KHgAs3O6 (R3)

This crystal was modelled from CsCdN3O6 (R3) by replacing N by As, then replacing Cd by Hg, then replacing Cs by K.

The geometry is from PBEsol (VASP, 520 eV cutoff) under symmetry constraints. Single-point runs followed with the hybrid HSE06@PBE (GPAW) and r2SCAN (GPAW). Values from the machine-learned potential MACE-MPA-0 follow a separate relaxation.

Computing times, on virtual CPUs of a shared AMD EPYC server
Method | k-points | One run
PBEsol (VASP) | 4×4×4 | not given
r2SCAN (GPAW) | 4×4×4 | 5.4 min on 4 CPUs
HSE06@PBE (GPAW) | 2×2×2 | 75 s on 2 CPUs
MACE-MPA-0 | n/a | under 1 s on 1 CPU
One run is the wall time to compute the 11-atom cell from scratch, at fixed geometry with those k-points, plus any analysis of its bands, orbitals and charges, which differs between methods.

Spin-orbit coupling is left out of the properties listed below, though the crystal holds Hg.

The crystal is trigonal (R3). Its primitive cell in POSCAR format:
KHgAs3O6
1.0
4.9042 -2.8314 2.5485
0 5.6629 2.5485
-4.9042 -2.8314 2.5485
As O Hg K
3 6 1 1
Direct
0.9244 0.0537 0.5607
0.0537 0.5607 0.9244
0.5607 0.9244 0.0537
0.8975 0.3516 0.63
0.63 0.8975 0.3516
0.402 0.1111 0.0624
0.0624 0.402 0.1111
0.1111 0.0624 0.402
0.3516 0.63 0.8975
0.9877 0.9877 0.9877
0.4483 0.4483 0.4483

K has 6 O at 2.66 to 3.00 Å; Hg has 3 As at 2.73 and 3 O at 2.38 Å.

At 0 K, PBEsol finds no imaginary vibration at the zone centre.

Property | Method and value
Band gap (eV) | PBEsol gives 1.48, HSE06@PBE gives 2.74, r2SCAN gives 2.00
Formation energy (eV/atom) | PBEsol gives −1.173, MACE-MPA-0 gives −1.265
Volume per atom (Å³) | PBEsol gives 19.30, MACE-MPA-0 gives 20.49
Mean static permittivity | PBEsol gives 12.9
Bulk modulus (GPa) | PBEsol gives 29, MACE-MPA-0 gives 22
Mean electronic permittivity | PBEsol gives 4.37

In PBEsol the gap is indirect; the valence edge is mainly O p.